Relaxed structures: CaIrSn

In CaIrSn, one Sn atom in 9 was replaced by Ga, As or In. All runs used one cell of 27 atoms, in which the atoms and the lattice relaxed.

CaIrSn (P31m), relaxed in r2SCAN:
{"group": "P31m", "cell": {"a": 7.203, "c": 4.284}, "sites": [["Ca", "3c", 0, 0.4119, 0], ["Ir", "1a", 0, 0, 0.9997], ["Ir", "2b", "1/3", "2/3", 0.5002], ["Sn", "3c", 0, 0.7468, 0.4999]]}

CaIrSn (P31m), relaxed in PBEsol:
{"group": "P31m", "cell": {"a": 7.175, "c": 4.23}, "sites": [["Ca", "3c", 0, 0.588, 0], ["Ir", "1a", 0, 0, 0.0002], ["Ir", "2b", "1/3", "2/3", 0.4998], ["Sn", "3c", 0, 0.2542, 0.5]]}

CaIrSn (P31m), relaxed in HSE06:
{"group": "P31m", "cell": {"a": 7.161, "c": 4.324}, "sites": [["Ca", "3c", 0, 0.5876, 0], ["Ir", "1a", 0, 0, 0.0003], ["Ir", "2b", "1/3", "2/3", 0.4997], ["Sn", "3c", 0, 0.2508, 0.5001]]}

Ga substituting for Sn in CaIrSn (P31m), 1 in 9, relaxed in r2SCAN:
27
Lattice="-7.1357 0 -4.3015 3.5675 6.1951 -4.3008 3.5675 -6.1951 -4.3008" pbc="T T T"
Ir -0.001 0 -12.895
Ca -1.479 -2.577 -8.588
Ir 0.01 0 -8.597
Ca 2.983 0 -8.599
Ca -1.479 2.577 -8.588
Ir 0.086 -4.238 -6.457
Ir -3.609 -2.064 -6.456
Sn 0.892 -1.6 -6.465
Sn -1.818 0 -6.469
Sn 0.892 1.6 -6.465
Ir -3.609 2.064 -6.456
Ir 0.086 4.238 -6.457
Sn -2.645 -4.629 -6.437
Ir 3.559 -2.092 -6.44
Sn 5.329 0 -6.433
Ir 3.559 2.092 -6.44
Sn -2.645 4.629 -6.437
Ca 2.087 -3.661 -4.295
Ca -1.475 -2.54 -4.322
Ca -4.164 0 -4.297
Ir -0.011 0 -4.317
Ca 2.921 0 -4.311
Ca -1.475 2.54 -4.322
Ca 2.087 3.661 -4.295
Sn 0.839 -1.538 -2.154
Sn 0.839 1.538 -2.154
Ga -1.769 0 -2.145

Ga substituting for Sn in CaIrSn (P31m), 1 in 9, relaxed in PBEsol:
27
Lattice="-7.1062 0 -4.25 3.5522 6.1717 -4.2485 3.5522 -6.1717 -4.2485" pbc="T T T"
Ca -1.472 -2.566 -8.486
Ir 0.012 0 -8.493
Ca 2.973 0 -8.496
Ir 7.1 0 -8.493
Ca -1.472 2.566 -8.486
Sn -2.63 -4.607 -6.362
Ir 0.08 -4.216 -6.379
Ir -3.591 -2.061 -6.38
Ir 3.543 -2.079 -6.359
Sn 0.889 -1.597 -6.384
Sn -1.818 0 -6.392
Sn 5.301 0 -6.354
Sn 0.889 1.597 -6.384
Ir -3.591 2.061 -6.38
Ir 3.543 2.079 -6.359
Ir 0.08 4.216 -6.379
Sn -2.63 4.607 -6.362
Ca -1.469 -2.534 -4.267
Ir -0.019 0 -4.261
Ca 2.907 0 -4.255
Ca -1.469 2.534 -4.267
Ca 2.078 -3.647 -4.243
Ca -4.146 0 -4.248
Ca 2.078 3.647 -4.243
Sn 0.844 -1.541 -2.128
Ga -1.769 0 -2.123
Sn 0.844 1.541 -2.128

Ga substituting for Sn in CaIrSn (P31m), 1 in 9, relaxed in HSE06:
27
Lattice="-7.0917 0 -4.3448 3.545 6.1592 -4.3434 3.545 -6.1592 -4.3434" pbc="T T T"
Ir 0.005 0 -13.012
Sn -1.782 0 -10.835
Ca -1.472 -2.567 -8.665
Ir 0.007 0 -8.682
Ca 2.965 0 -8.679
Ca -1.472 2.567 -8.665
Sn -2.632 -4.61 -6.496
Ir 0.102 -4.221 -6.522
Ir 3.54 -2.09 -6.506
Ir -3.605 -2.043 -6.519
Sn 0.879 -1.579 -6.533
Sn -1.798 0 -6.54
Sn 0.879 1.579 -6.533
Ir -3.605 2.043 -6.519
Ir 3.54 2.09 -6.506
Ir 0.102 4.221 -6.522
Sn -2.632 4.61 -6.496
Ca -1.465 -2.534 -4.379
Ir -0.009 0 -4.367
Ca 2.903 0 -4.362
Ca -1.465 2.534 -4.379
Ca 2.072 -3.633 -4.332
Ca -4.138 0 -4.337
Ca 2.072 3.633 -4.332
Sn 0.811 -1.513 -2.175
Ga -1.726 0 -2.169
Sn 0.811 1.513 -2.175

As substituting for Sn in CaIrSn (P31m), 1 in 9, relaxed in r2SCAN:
27
Lattice="-7.2135 0 -4.2782 3.606 6.1497 -4.277 3.606 -6.1497 -4.277" pbc="T T T"
Sn -1.786 0 -10.666
Ca -1.478 -2.551 -8.545
Ir 0.029 0 -8.542
Ca 2.985 0 -8.503
Ca -1.478 2.551 -8.545
Sn -2.671 -4.6 -6.418
Ir 0.077 -4.305 -6.41
Ir -3.641 -2.043 -6.442
Ir 3.612 -2.03 -6.401
Sn 0.882 -1.604 -6.395
Sn -1.828 0 -6.436
Sn 0.882 1.604 -6.395
Ir -3.641 2.043 -6.442
Ir 3.612 2.03 -6.401
Ir 0.077 4.305 -6.41
Sn -2.671 4.6 -6.418
Ca 2.113 -3.657 -4.306
Ca -1.506 -2.538 -4.261
Ca -4.234 0 -4.318
Ca 2.926 0 -4.291
Ca -1.506 2.538 -4.261
Ca 2.113 3.657 -4.306
Ir -0.067 0 -4.246
Sn 0.899 -1.566 -2.154
As -1.823 0 -2.152
Sn 0.899 1.566 -2.154
Ir -0.006 0 -0.033

As substituting for Sn in CaIrSn (P31m), 1 in 9, relaxed in PBEsol:
27
Lattice="-7.1615 0 -4.2293 3.5804 6.136 -4.2287 3.5804 -6.136 -4.2287" pbc="T T T"
Sn -1.786 0 -10.541
Ca -1.463 -2.543 -8.451
Ca -1.463 2.543 -8.451
Ir 0.033 0 -8.447
Ca 2.976 0 -8.416
Sn -2.644 -4.587 -6.352
Ir -3.612 -2.043 -6.37
Sn -1.824 0 -6.369
Ir -3.612 2.043 -6.37
Sn -2.644 4.587 -6.352
Ir 0.088 -4.276 -6.34
Ir 3.58 -2.028 -6.324
Sn 0.877 -1.598 -6.319
Sn 0.877 1.598 -6.319
Ir 3.58 2.028 -6.324
Ir 0.088 4.276 -6.34
Ca -4.197 0 -4.265
Ca 2.097 -3.642 -4.247
Ca -1.494 -2.541 -4.22
Ir -0.085 0 -4.19
Ca 2.899 0 -4.238
Ca -1.494 2.541 -4.22
Ca 2.097 3.642 -4.247
Sn 0.891 -1.567 -2.126
As -1.802 0 -2.122
Sn 0.891 1.567 -2.126
Ir -0.025 0 -0.04

As substituting for Sn in CaIrSn (P31m), 1 in 9, relaxed in HSE06:
27
Lattice="-7.2362 0 -4.2941 3.619 6.0838 -4.2956 3.619 -6.0838 -4.2956" pbc="T T T"
Sn -1.756 0 -10.706
Ca -1.482 -2.536 -8.569
Ir 0.031 0 -8.568
Ca -1.482 2.536 -8.569
Ca 2.968 0 -8.503
Ir -3.668 -2.009 -6.474
Sn -1.82 0 -6.462
Ir -3.668 2.009 -6.474
Sn -2.675 -4.556 -6.439
Ir 0.087 -4.366 -6.436
Ir 3.635 -1.987 -6.423
Sn 0.871 -1.611 -6.417
Sn 0.871 1.611 -6.417
Ir 3.635 1.987 -6.423
Ir 0.087 4.366 -6.436
Sn -2.675 4.556 -6.439
Ca -4.265 0 -4.365
Ca 2.112 -3.623 -4.337
Ca -1.521 -2.517 -4.275
Ir -0.057 0 -4.265
Ca 2.929 0 -4.314
Ca -1.521 2.517 -4.275
Ca 2.112 3.623 -4.337
Sn 0.892 -1.555 -2.173
As -1.75 0 -2.165
Sn 0.892 1.555 -2.173
Ir 0.001 0 -0.042

In substituting for Sn in CaIrSn (P31m), 1 in 9, relaxed in r2SCAN:
27
Lattice="-7.2111 0 -4.2872 3.6056 6.2348 -4.2872 3.6056 -6.2348 -4.2872" pbc="T T T"
Ir 0.04 0 -12.835
Ca -1.499 -2.575 -8.573
Ir -0.004 0 -8.578
Ca 2.966 0 -8.587
Ca -1.499 2.575 -8.573
Sn -2.702 -4.642 -6.415
Ir -0.027 -4.133 -6.431
Ir -3.609 -2.063 -6.421
Ir 3.598 -2.083 -6.437
Sn 0.918 -1.586 -6.449
Sn -1.815 0 -6.423
Sn 5.381 0 -6.443
Sn 0.918 1.586 -6.449
Ir -3.609 2.063 -6.421
Ir 3.598 2.083 -6.437
Ir -0.027 4.133 -6.431
Sn -2.702 4.642 -6.415
Ca 2.12 -3.663 -4.282
Ca -1.48 -2.552 -4.294
Ca -4.236 0 -4.27
Ir 0.059 0 -4.315
Ca 2.991 0 -4.292
Ca -1.48 2.552 -4.294
Ca 2.12 3.663 -4.282
Sn 0.9 -1.568 -2.143
In -1.821 0 -2.137
Sn 0.9 1.568 -2.143

In substituting for Sn in CaIrSn (P31m), 1 in 9, relaxed in PBEsol:
27
Lattice="-7.1853 0 -4.2288 3.5927 6.2133 -4.229 3.5927 -6.2133 -4.229" pbc="T T T"
Ca -1.494 -2.565 -8.456
Ir -0.006 0 -8.461
Ca 2.956 0 -8.471
Ca -1.494 2.565 -8.456
Ir 3.588 -2.076 -6.351
Sn 0.919 -1.586 -6.361
Sn 5.355 0 -6.358
Sn 0.919 1.586 -6.361
Ir 3.588 2.076 -6.351
Sn -2.69 -4.62 -6.328
Ir -0.028 -4.119 -6.342
Ir -3.596 -2.059 -6.333
Sn -1.817 0 -6.334
Ir -3.596 2.059 -6.333
Ir -0.028 4.119 -6.342
Sn -2.69 4.62 -6.328
Ir 0.056 0 -4.253
Ca 2.113 -3.651 -4.227
Ca -1.474 -2.542 -4.233
Ir -7.146 0 -4.205
Ca -4.221 0 -4.212
Ca 2.981 0 -4.233
Ca -1.474 2.542 -4.233
Ca 2.113 3.651 -4.227
Sn 0.904 -1.57 -2.115
In -1.824 0 -2.11
Sn 0.904 1.57 -2.115

In substituting for Sn in CaIrSn (P31m), 1 in 9, relaxed in HSE06:
27
Lattice="-7.167 0 -4.3375 3.5838 6.1887 -4.338 3.5838 -6.1887 -4.338" pbc="T T T"
Ir 0.044 0 -12.979
Ca -1.491 -2.562 -8.672
Ir -0.006 0 -8.678
Ca 2.953 0 -8.689
Ca -1.491 2.562 -8.672
Sn -2.693 -4.619 -6.49
Ir -0.024 -4.101 -6.509
Ir 3.574 -2.069 -6.515
Ir -3.592 -2.037 -6.496
Sn 0.905 -1.558 -6.528
Sn -1.783 0 -6.503
Sn 5.367 0 -6.515
Sn 0.905 1.558 -6.528
Ir -3.592 2.037 -6.496
Ir 3.574 2.069 -6.515
Ir -0.024 4.101 -6.509
Sn -2.693 4.619 -6.49
Ir 0.061 0 -4.371
Ca 2.104 -3.633 -4.33
Ca -1.471 -2.536 -4.35
Ca -4.204 0 -4.316
Ca 2.977 0 -4.346
Ca -1.471 2.536 -4.35
Ca 2.104 3.633 -4.33
Sn 0.88 -1.541 -2.167
In -1.787 0 -2.162
Sn 0.88 1.541 -2.167
